Relaxed structures: RbCaF3

One point defect at a time was put into RbCaF3: F vacancy; Rb vacancy. The perfect cell has 40 atoms. Its lattice was held, and the atoms relaxed.

RbCaF3 (Pm-3m), relaxed in r2SCAN+D3(BJ)-ATM:
{"group": "Pm-3m", "cell": {"a": 4.436}, "sites": [["Ca", "1b", 0.5, 0.5, 0.5], ["F", "3c", 0, 0.5, 0.5], ["Rb", "1a", 0, 0, 0]]}

A neutral F vacancy in RbCaF3 (Pm-3m), 40-atom cell, spin-polarized, relaxed in r2SCAN:
{"group": "P4/mmm", "cell": {"a": 8.899, "c": 8.899}, "sites": [["Ca", "2g", 0, 0, 0.2488], ["Ca", "2h", 0.5, 0.5, 0.2518], ["Ca", "4i", 0, 0.5, 0.2502], ["F", "1b", 0, 0, 0.5], ["F", "1c", 0.5, 0.5, 0], ["F", "1d", 0.5, 0.5, 0.5], ["F", "2e", 0, 0.5, 0.5], ["F", "2f", 0, 0.5, 0], ["F", "8s", 0, 0.2497, 0.2559], ["F", "8t", 0.2503, 0.5, 0.2469], ["Rb", "4j", 0.2594, 0.2594, 0], ["Rb", "4k", 0.2466, 0.2466, 0.5]]}

A neutral F vacancy in RbCaF3 (Pm-3m), 40-atom cell, spin-polarized, relaxed in PBEsol:
{"group": "P4/mmm", "cell": {"a": 8.873, "c": 8.873}, "sites": [["Ca", "2g", 0, 0, 0.25], ["Ca", "2h", 0.5, 0.5, 0.2519], ["Ca", "4i", 0, 0.5, 0.25], ["F", "1b", 0, 0, 0.5], ["F", "1c", 0.5, 0.5, 0], ["F", "1d", 0.5, 0.5, 0.5], ["F", "2e", 0, 0.5, 0.5], ["F", "2f", 0, 0.5, 0], ["F", "8s", 0, 0.2494, 0.2558], ["F", "8t", 0.2503, 0.5, 0.2467], ["Rb", "4j", 0.2598, 0.2598, 0], ["Rb", "4k", 0.2465, 0.2465, 0.5]]}

A neutral F vacancy in RbCaF3 (Pm-3m), 40-atom cell, spin-polarized, relaxed in r2SCAN+D3(BJ)-ATM:
{"group": "P4/mmm", "cell": {"a": 8.872, "c": 8.872}, "sites": [["Ca", "2g", 0, 0, 0.248], ["Ca", "2h", 0.5, 0.5, 0.2519], ["Ca", "4i", 0, 0.5, 0.2502], ["F", "1b", 0, 0, 0.5], ["F", "1c", 0.5, 0.5, 0], ["F", "1d", 0.5, 0.5, 0.5], ["F", "2e", 0, 0.5, 0.5], ["F", "2f", 0, 0.5, 0], ["F", "8s", 0, 0.2496, 0.2554], ["F", "8t", 0.2503, 0.5, 0.2471], ["Rb", "4j", 0.2592, 0.2592, 0], ["Rb", "4k", 0.2466, 0.2466, 0.5]]}

A neutral Rb vacancy in RbCaF3 (Pm-3m), 40-atom cell, spin-polarized, relaxed in r2SCAN (doubtful: the cell's symmetry or starting geometry may have kept it from a lower structure):
{"group": "Pm-3m", "cell": {"a": 8.899}, "sites": [["Ca", "8g", 0.2484, 0.2484, 0.2484], ["F", "12i", 0, 0.2644, 0.2644], ["F", "12j", 0.2531, 0.2531, 0.5], ["Rb", "1b", 0.5, 0.5, 0.5], ["Rb", "3c", 0, 0.5, 0.5], ["Rb", "3d", 0, 0, 0.5]]}

A neutral Rb vacancy in RbCaF3 (Pm-3m), 40-atom cell, spin-polarized, relaxed in PBEsol (doubtful: the cell's symmetry or starting geometry may have kept it from a lower structure):
{"group": "Pm-3m", "cell": {"a": 8.873}, "sites": [["Ca", "8g", 0.2484, 0.2484, 0.2484], ["F", "12i", 0, 0.2643, 0.2643], ["F", "12j", 0.2531, 0.2531, 0.5], ["Rb", "1b", 0.5, 0.5, 0.5], ["Rb", "3c", 0, 0.5, 0.5], ["Rb", "3d", 0, 0, 0.5]]}

A neutral Rb vacancy in RbCaF3 (Pm-3m), 40-atom cell, spin-polarized, relaxed in r2SCAN+D3(BJ)-ATM (doubtful: the cell's symmetry or starting geometry may have kept it from a lower structure):
{"group": "Pm-3m", "cell": {"a": 8.872}, "sites": [["Ca", "8g", 0.2484, 0.2484, 0.2484], ["F", "12i", 0, 0.2645, 0.2645], ["F", "12j", 0.2532, 0.2532, 0.5], ["Rb", "1b", 0.5, 0.5, 0.5], ["Rb", "3c", 0, 0.5, 0.5], ["Rb", "3d", 0, 0, 0.5]]}
